Relaxed structures: YSc4N5

In YSc4N5, every Sc atom was replaced by Al or In. Each began in the structure of YSc4N5, and the atoms and the lattice relaxed within its symmetry.

YSc4N5 (I4/m), relaxed in LDA (CP2K):
{"group": "I4/m", "cell": {"a": 7.134, "c": 4.53}, "sites": [["N", "2b", 0, 0, 0.5], ["N", "8h", 0.1035, 0.309, 0], ["Sc", "8h", 0.0991, 0.3024, 0.5], ["Y", "2a", 0, 0, 0]]}

YAl4N5 (I4/m), unstable to distortion according to a learned potential, relaxed in r2SCAN (VASP):
{"group": "I4/m", "cell": {"a": 6.629, "c": 4.431}, "sites": [["Al", "8h", 0.0999, 0.302, 0.5], ["N", "2b", 0, 0, 0.5], ["N", "8h", 0.1137, 0.3216, 0], ["Y", "2a", 0, 0, 0]]}

YAl4N5 (I4/m), unstable to distortion according to a learned potential, relaxed in LDA (CP2K):
{"group": "I4/m", "cell": {"a": 6.569, "c": 4.396}, "sites": [["Al", "8h", 0.1002, 0.3018, 0.5], ["N", "2b", 0, 0, 0.5], ["N", "8h", 0.1132, 0.3212, 0], ["Y", "2a", 0, 0, 0]]}

YIn4N5 (I4/m), relaxed in r2SCAN (VASP):
{"group": "I4/m", "cell": {"a": 7.404, "c": 4.776}, "sites": [["In", "8h", 0.0981, 0.3008, 0.5], ["N", "2b", 0, 0, 0.5], ["N", "8h", 0.1051, 0.3064, 0], ["Y", "2a", 0, 0, 0]]}

YIn4N5 (I4/m), relaxed in PBEsol (VASP):
{"group": "I4/m", "cell": {"a": 7.372, "c": 4.761}, "sites": [["In", "8h", 0.0979, 0.3005, 0.5], ["N", "2b", 0, 0, 0.5], ["N", "8h", 0.105, 0.306, 0], ["Y", "2a", 0, 0, 0]]}

YIn4N5 (I4/m), relaxed in LDA (CP2K):
{"group": "I4/m", "cell": {"a": 7.331, "c": 4.734}, "sites": [["In", "8h", 0.0979, 0.3004, 0.5], ["N", "2b", 0, 0, 0.5], ["N", "8h", 0.1048, 0.3057, 0], ["Y", "2a", 0, 0, 0]]}

YIn4N5 (I4/m), held on the lattice of YSc4N5, relaxed in r2SCAN (VASP):
{"group": "I4/m", "cell": {"a": 7.258, "c": 4.609}, "sites": [["In", "8h", 0.0992, 0.3007, 0.5], ["N", "2b", 0, 0, 0.5], ["N", "8h", 0.1048, 0.3064, 0], ["Y", "2a", 0, 0, 0]]}

YIn4N5 (I4/m), held on the lattice of YSc4N5, relaxed in PBEsol (VASP):
{"group": "I4/m", "cell": {"a": 7.198, "c": 4.571}, "sites": [["In", "8h", 0.0992, 0.3004, 0.5], ["N", "2b", 0, 0, 0.5], ["N", "8h", 0.1046, 0.3062, 0], ["Y", "2a", 0, 0, 0]]}

YIn4N5 (I4/m), held on the lattice of YSc4N5, relaxed in LDA (CP2K):
{"group": "I4/m", "cell": {"a": 7.134, "c": 4.53}, "sites": [["In", "8h", 0.0993, 0.3003, 0.5], ["N", "2b", 0, 0, 0.5], ["N", "8h", 0.1043, 0.3059, 0], ["Y", "2a", 0, 0, 0]]}
